Relaxed structures: YGaI4

In YGaI4, every Ga atom was replaced by Al or In. Each began in the structure of YGaI4, and the atoms and the lattice relaxed within its symmetry.

YGaI4 (C2/m), relaxed in vdW-DF3-opt1 (Quantum ESPRESSO):
{"group": "C2/m", "cell": {"a": 15.422, "b": 4.363, "c": 7.914, "beta": 119.13}, "sites": [["Ga", "2d", 0, 0.5, 0.5], ["I", "4i", 0.1282, 0, 0.8179], ["I", "4i", 0.1307, 0.5, 0.28], ["Y", "2a", 0, 0, 0]]}

YGaI4 (C2/m), relaxed in LDA (SIESTA):
{"group": "C2/m", "cell": {"a": 15.126, "b": 4.302, "c": 7.792, "beta": 119.18}, "sites": [["Ga", "2d", 0, 0.5, 0.5], ["I", "4i", 0.1292, 0, 0.8176], ["I", "4i", 0.1313, 0.5, 0.2821], ["Y", "2a", 0, 0, 0]]}

YAlI4 (C2/m), relaxed in rVV10 (our DFT code):
{"group": "C2/m", "cell": {"a": 15.447, "b": 4.441, "c": 8.194, "beta": 120.16}, "sites": [["Al", "2d", 0, 0.5, 0.5], ["I", "4i", 0.128, 0, 0.8216], ["I", "4i", 0.1328, 0.5, 0.2788], ["Y", "2a", 0, 0, 0]]}

YAlI4 (C2/m), relaxed in LDA (SIESTA):
{"group": "C2/m", "cell": {"a": 15.028, "b": 4.295, "c": 7.927, "beta": 119.57}, "sites": [["Al", "2d", 0, 0.5, 0.5], ["I", "4i", 0.1278, 0, 0.8164], ["I", "4i", 0.1308, 0.5, 0.282], ["Y", "2a", 0, 0, 0]]}

YInI4 (C2/m), relaxed in rVV10 (our DFT code):
{"group": "C2/m", "cell": {"a": 15.538, "b": 4.472, "c": 8.556, "beta": 120.61}, "sites": [["I", "4i", 0.1304, 0, 0.8376], ["I", "4i", 0.1338, 0.5, 0.2684], ["In", "2d", 0, 0.5, 0.5], ["Y", "2a", 0, 0, 0]]}

YInI4 (C2/m), relaxed in vdW-DF3-opt1 (Quantum ESPRESSO):
{"group": "C2/m", "cell": {"a": 15.442, "b": 4.392, "c": 8.416, "beta": 119.86}, "sites": [["I", "4i", 0.13, 0, 0.8352], ["I", "4i", 0.1314, 0.5, 0.2671], ["In", "2d", 0, 0.5, 0.5], ["Y", "2a", 0, 0, 0]]}

YInI4 (C2/m), relaxed in LDA (SIESTA):
{"group": "C2/m", "cell": {"a": 15.154, "b": 4.327, "c": 8.273, "beta": 119.74}, "sites": [["I", "4i", 0.1313, 0, 0.835], ["I", "4i", 0.1319, 0.5, 0.2684], ["In", "2d", 0, 0.5, 0.5], ["Y", "2a", 0, 0, 0]]}

YAlI4 (C2/m), held on the lattice of YGaI4, relaxed in r2SCAN+rVV10 (our DFT code):
{"group": "C2/m", "cell": {"a": 15.618, "b": 4.401, "c": 7.963, "beta": 119.0}, "sites": [["Al", "2d", 0, 0.5, 0.5], ["I", "4i", 0.1251, 0, 0.8146], ["I", "4i", 0.1278, 0.5, 0.2781], ["Y", "2a", 0, 0, 0]]}

YAlI4 (C2/m), held on the lattice of YGaI4, relaxed in rVV10 (our DFT code):
{"group": "C2/m", "cell": {"a": 15.534, "b": 4.441, "c": 8.056, "beta": 119.67}, "sites": [["Al", "2d", 0, 0.5, 0.5], ["I", "4i", 0.1287, 0, 0.8207], ["I", "4i", 0.132, 0.5, 0.28], ["Y", "2a", 0, 0, 0]]}

YAlI4 (C2/m), held on the lattice of YGaI4, relaxed in LDA (SIESTA):
{"group": "C2/m", "cell": {"a": 15.133, "b": 4.301, "c": 7.796, "beta": 119.22}, "sites": [["Al", "2d", 0, 0.5, 0.5], ["I", "4i", 0.128, 0, 0.8151], ["I", "4i", 0.13, 0.5, 0.2833], ["Y", "2a", 0, 0, 0]]}
